Relaxed structures: TiTaSi4

The amount of Zr in TiTaSi4 was varied, by putting it in place of one Ti atom in cells of 36 and 24 atoms. In each cell the atoms and the lattice relaxed.

Zr substituting for Ti in TiTaSi4 (P2/c), 16.7% Zr, relaxed in PBEsol (VASP):
36
Lattice="-7.1583 0 4.1556 7.1981 0 4.1605 0 8.591 0" pbc="T T T"
Si 0.51 3.197 0.384
Zr 1.8 5.371 1.04
Ta -0.591 7.518 1.037
Si 0.662 1.094 1.72
Si -1.749 3.245 1.683
Si -3.032 7.499 2.436
Si -0.662 5.346 2.494
Si 4.181 5.343 2.504
Si 1.74 7.542 2.477
Ta -1.78 1.074 3.118
Ta 3.014 1.072 3.133
Ti -4.177 3.216 3.12
Ti 0.618 3.216 3.116
Ti 5.399 3.198 3.12
Si -2.897 5.346 3.742
Si 1.865 5.345 3.807
Si -5.3 7.542 3.759
Si -0.527 7.499 3.8
Si 4.267 7.493 3.802
Si -4.221 1.094 4.516
Si 0.556 1.105 4.518
Si 5.348 1.087 4.528
Si -1.811 3.245 4.553
Si 2.971 3.248 4.565
Ti -0.579 5.378 5.191
Ti 4.217 5.378 5.205
Ta -2.969 7.518 5.199
Ta 1.819 7.536 5.198
Si 0.668 3.248 5.831
Si -1.709 1.087 5.869
Si 3.082 1.105 5.878
Si -4.069 3.197 5.852
Si 1.774 5.345 6.59
Si -0.628 7.493 6.594
Ta 0.625 1.072 7.263
Si -0.542 5.343 7.893

Zr substituting for Ti in TiTaSi4 (P2/c), 25% Zr, relaxed in PBEsol (VASP):
24
Lattice="-2.4178 0 -4.17 7.1755 0 -4.1678 0 -8.6077 0" pbc="T T T"
Ta 4.157 -1.066 -7.286
Si 3.007 -5.356 -6.655
Si 5.424 -7.512 -6.615
Si 1.715 -1.092 -5.896
Si 4.091 -3.25 -5.834
Ta 2.974 -7.53 -5.211
Ti 0.587 -5.395 -5.211
Ti 5.36 -5.395 -5.212
Si 1.856 -3.25 -4.589
Si -0.552 -1.056 -4.568
Si 6.588 -3.254 -4.541
Si 4.232 -1.092 -4.526
Si 0.523 -7.512 -3.807
Si 5.315 -7.509 -3.801
Si -1.904 -5.404 -3.781
Si 2.94 -5.356 -3.767
Zr -0.614 -3.226 -3.127
Ti 4.182 -3.216 -3.126
Ta 1.79 -1.066 -3.136
Si 3.05 -7.509 -2.452
Si 0.675 -5.404 -2.473
Si 1.777 -3.254 -1.712
Si -0.677 -1.056 -1.686
Ta 0.595 -7.535 -1.042
